Hexagonal MoCo2Rh from first principles

This crystal was built from MoRu2Rh (P-6m2; itself made from Ru by substitution) by replacing Ru by Co.

LDA: plane-wave DFT (VASP), gave the structure
SevenNet-0: machine-learned potential, relaxed for itself

Computing times, on virtual CPUs of a shared server
Method | k-points | Work | Runs | Total CPU time
LDA (VASP) | 16×16×5 | 5 cells of 4 atoms, relaxed | 33 | 33 min
SevenNet-0 | n/a | 5 cells of 4 atoms, relaxed, some with phonons and elastic constants | 103 | 3 min
This crystal was computed as one of a series. A total includes any relaxation, mostly from another method's geometry, and further runs for band edges, spin states, other properties or references, whose cells and meshes can differ.

The Fermi velocity is from interpolated bands, which at times puts it 10 to 20% too low. The density of states is a broadened average over interpolated bands, and can be 20% or more from the value at the Fermi level itself. The spins were started parallel, and another order may lie lower.

data_MoCo2Rh
_symmetry_space_group_name_H-M 'P-6m2'
_symmetry_Int_Tables_number 187
_cell_length_a 2.618
_cell_length_b 2.618
_cell_length_c 8.13
_cell_angle_alpha 90
_cell_angle_beta 90
_cell_angle_gamma 120
loop_
_atom_site_label
_atom_site_fract_x
_atom_site_fract_y
_atom_site_fract_z
Mo1 0.6667 0.3333 0.5
Co1 0 0 0.2491
Rh1 0.6667 0.3333 0

At 0 K, SevenNet-0 finds no imaginary vibration in a supercell of 64 atoms. In LDA it is unstable against its elements.

Property | Method and value
Formation energy (eV/atom) | LDA gives 0.112, SevenNet-0 gives 0.151
Spin moment per atom (μB) | LDA gives 0.09
Volume per atom (Å³) | LDA gives 12.07, SevenNet-0 gives 12.84
Bulk modulus (GPa) | SevenNet-0 gives 188
Density of states at E_F (states/eV per atom) | LDA gives 1.50
Mean Fermi velocity (10⁵ m/s) | LDA gives 2.5

It has no band gap in LDA, and the states at the Fermi level are mainly Co d and Rh d.